Relaxed structures: Mo3ReS8

In Mo3ReS8, one S atom in 16 (site 1 of 4) was replaced by Cl, Se or I. All runs used one cell of 24 atoms, in which the atoms and the lattice relaxed.

Cl substituting for S (site 1 of 4) in Mo3ReS8 (Pmm2), 1 in 16, relaxed in PBE+D3(BJ) (VASP):
24
Lattice="-6.2761 0 0 3.1381 0.0347 5.4339 0 12.3273 0.0775" pbc="T T T"
S -3.138 1.536 0.891
S 0 1.542 0.892
Re 0 6.239 0.985
Re -3.138 6.438 1.038
S -3.138 10.722 0.986
S 0 10.719 0.988
S -4.629 4.735 1.773
S -1.648 4.735 1.773
Mo -4.707 12.297 1.881
Mo -1.569 12.297 1.881
S -4.767 7.82 1.957
S -1.509 7.82 1.957
S -1.581 1.545 3.604
S 1.581 1.545 3.604
Mo -1.43 6.192 3.729
Mo 1.43 6.192 3.729
S -1.57 10.74 3.704
S 1.57 10.74 3.704
Cl 0 4.191 4.21
S -3.138 4.699 4.606
S -3.138 7.736 4.551
S 0 7.89 4.649
Mo -3.138 12.31 4.604
Mo 0 12.318 4.597

Se substituting for S (site 1 of 4) in Mo3ReS8 (Pmm2), 1 in 16, relaxed in PBE+D3(BJ) (VASP):
24
Lattice="-6.2843 0 0 3.1421 -0.0015 5.4543 0 12.1571 -0.0035" pbc="T T T"
Re 0 6.103 0.727
S -3.142 1.56 0.915
S 0 1.56 0.912
Re -3.142 6.106 0.917
S -3.142 10.575 0.906
S 0 10.58 0.907
S -4.749 4.586 1.817
S -1.535 4.586 1.817
S -4.75 7.623 1.817
S -1.534 7.623 1.817
Mo -4.712 12.146 1.814
Mo -1.572 12.146 1.814
S -1.572 1.555 3.634
S 1.572 1.555 3.634
S -1.568 10.58 3.632
S 1.568 10.58 3.632
Mo -1.674 6.105 3.712
Mo 1.674 6.105 3.712
S -3.142 4.398 4.533
S -3.142 7.807 4.537
Mo -3.142 12.146 4.545
Mo 0 12.148 4.547
Se 0 4.376 4.553
S 0 7.63 4.552

I substituting for S (site 1 of 4) in Mo3ReS8 (Pmm2), 1 in 16, relaxed in PBE+D3(BJ) (VASP):
24
Lattice="-6.2953 0 0 3.1476 0.0118 5.437 0 12.873 0.0273" pbc="T T T"
S -3.148 1.409 0.919
S 0 1.419 0.913
Re 0 6.655 0.944
S -3.148 11.142 0.947
Re -3.148 6.864 0.983
S 0 11.139 0.951
S -4.643 5.155 1.732
S -1.652 5.155 1.732
Mo -4.723 12.713 1.848
Mo -1.572 12.713 1.848
S -4.78 8.242 1.902
S -1.515 8.242 1.902
S -1.589 1.404 3.63
S 1.589 1.404 3.63
Mo -1.457 6.608 3.668
Mo 1.457 6.608 3.668
S -1.573 11.148 3.667
S 1.573 11.148 3.667
I 0 4.215 4.258
S -3.148 8.153 4.529
S -3.148 5.106 4.556
S 0 8.284 4.591
Mo -3.148 12.71 4.574
Mo 0 12.723 4.567
